Relaxed structures: V3Co13

One point defect at a time was put into V3Co13: Co vacancy (site 7 of 7); H interstitial. The perfect cell has 32 atoms. Its lattice was held, and the atoms relaxed.

V3Co13 (Amm2), spin-polarized, relaxed in PBEsol (doubtful):
{"group": "Amm2", "cell": {"a": 6.996, "b": 6.883, "c": 7.008}, "sites": [["Co", "2a", 0, 0, 0.4693], ["Co", "2b", 0.5, 0, 0.4738], ["Co", "2b", 0.5, 0, 0.9752], ["Co", "4c", 0.2482, 0, 0.2273], ["Co", "4d", 0, 0.2418, 0.7307], ["Co", "4e", 0.5, 0.243, 0.2238], ["Co", "8f", 0.2517, 0.2479, 0.9726], ["V", "2a", 0, 0, 0.9979], ["V", "4c", 0.2613, 0, 0.7155]]}

A neutral Co vacancy (site 7 of 7) in V3Co13 (Amm2), 32-atom cell, spin-polarized, relaxed in PBEsol (doubtful):
31
Lattice="0 -6.8834 0 6.9963 0 0 0 0 7.0079" pbc="T T T"
V 1.844 -3.47 1.518
V 5.169 -3.428 1.531
Co 1.738 -6.847 1.65
Co 3.496 -5.216 1.58
Co 0 -5.079 1.628
Co 0.008 -1.779 1.627
Co 3.489 -1.672 1.565
Co 5.263 -0.009 1.57
Co 3.511 -6.876 3.308
Co 6.986 -6.851 3.284
Co 5.225 -5.148 3.314
Co 3.447 -3.474 3.339
Co 5.241 -1.761 3.315
Co 1.75 -1.737 3.315
V 0.078 -3.561 3.494
V 1.818 -6.747 4.896
V 5.158 -0.009 5.026
Co 3.507 -5.111 5.074
Co 1.734 -3.479 5.102
Co 5.269 -3.416 5.083
Co 3.475 -1.763 5.069
Co 0.016 -1.67 5.091
Co 6.968 -5.232 5.163
Co 1.757 -5.177 6.828
Co 5.222 -5.174 6.836
Co 3.508 -3.44 6.825
Co 6.99 -3.43 6.798
Co 1.764 -1.697 6.8
Co 5.235 -1.702 6.807
Co 3.481 -0.002 6.828
V 0.036 -0.028 6.99

A neutral H interstitial in V3Co13 (Amm2), 32-atom cell, spin-polarized, relaxed in PBEsol (doubtful):
33
Lattice="0 -6.8834 0 6.9963 0 0 0 0 7.0079" pbc="T T T"
V 1.835 -3.44 1.506
V 5.162 -3.44 1.506
Co 3.498 -5.209 1.567
Co 0 -5.095 1.584
Co 0 -1.79 1.603
Co 3.498 -1.671 1.571
Co 1.748 -0.005 1.584
Co 5.249 -0.005 1.584
Co 3.498 -6.873 3.324
H 0 -5.262 3.347
Co 1.775 -5.14 3.317
Co 5.221 -5.14 3.317
Co 3.498 -3.444 3.329
Co 1.775 -1.735 3.311
Co 5.221 -1.735 3.311
Co 0 -0.073 3.293
V 0 -3.343 3.497
V 1.836 -0.008 5.023
V 5.16 -0.008 5.023
Co 0 -5.212 5.133
Co 3.498 -5.111 5.073
Co 1.742 -3.433 5.101
Co 5.254 -3.433 5.101
Co 3.498 -1.764 5.074
Co 0 -1.65 5.139
Co 3.498 -6.882 6.836
Co 1.763 -5.174 6.813
Co 5.234 -5.174 6.813
Co 0 -3.441 6.79
Co 3.498 -3.44 6.827
Co 1.762 -1.704 6.82
Co 5.234 -1.704 6.82
V 0 -6.874 7.001
